Crystal record: YZrSnC (P63mc)

This crystal was built from ScZrSnC (P63mc) by replacing Sc by Y.

How was it computed?
Our DFT code relaxed the cell in r2SCAN, with our DFT code's soft PAW datasets, plane waves to 500 eV, Gaussian smearing of 0.1 eV. A copy was also relaxed with PBEsol (our DFT code).

Computing times, on virtual CPUs of a shared AMD EPYC server
Method | k-points | One run
r2SCAN (our DFT code) | 13×13×3 | 74 s on 1 CPU
PBEsol (our DFT code) | 13×13×3 | 46 s on 1 CPU
TPSS (VASP) | 13×13×3 | not given
HSE06 (our DFT code) | 11×11×3 | 70 s on 8 CPUs
One run is the wall time to compute the 8-atom cell from scratch, at fixed geometry with those k-points, plus any analysis of its bands, orbitals and charges, which differs between methods.

The formation energy's elemental references include diamond-cubic C. The resistivity is only the part that phonons cause in a perfect, ordered crystal, by the Boltzmann equation with harmonic phonons and no thermal expansion. In tests, half of 74 compounds measured 1.1 to 2 times r2SCAN's value, or 1.2 to 2.1 times PBEsol's, in part from their defects. A quarter measured more, carbides often several times as much, and a few about a third less than was computed. The mean over directions is the inverse of the mean conductivity, and is near a polycrystal's value.

What does the calculation predict?
Method | Formation energy (eV/atom) | Volume per atom (Å³) | Resistivity from phonons at 300 K (mean over directions), in μΩ cm | Bulk modulus (GPa)
r2SCAN | −0.819 | 19.97 | 21.6 | n/a
PBEsol | −0.768 | 19.38 | 17.7 | 110

It has no band gap in r2SCAN, and the states at the Fermi level are mainly Zr d and Y d. It has none in HSE06 either. The machine-learned potential MACE-MPA-0 disagrees on the bulk modulus, giving 81 GPa.

What is known of its stability?
At 0 K, r2SCAN finds no imaginary vibration in a supercell of 256 atoms.

Where are the atoms?
data_YZrSnC
_symmetry_space_group_name_H-M 'P63mc'
_symmetry_Int_Tables_number 186
_cell_length_a 3.481
_cell_length_b 3.481
_cell_length_c 15.221
_cell_angle_alpha 90
_cell_angle_beta 90
_cell_angle_gamma 120
loop_
_atom_site_label
_atom_site_fract_x
_atom_site_fract_y
_atom_site_fract_z
C1 0 0 0.408
Y1 0.3333 0.6667 0.0035
Zr1 0.3333 0.6667 0.3326
Sn1 0.6667 0.3333 0.1745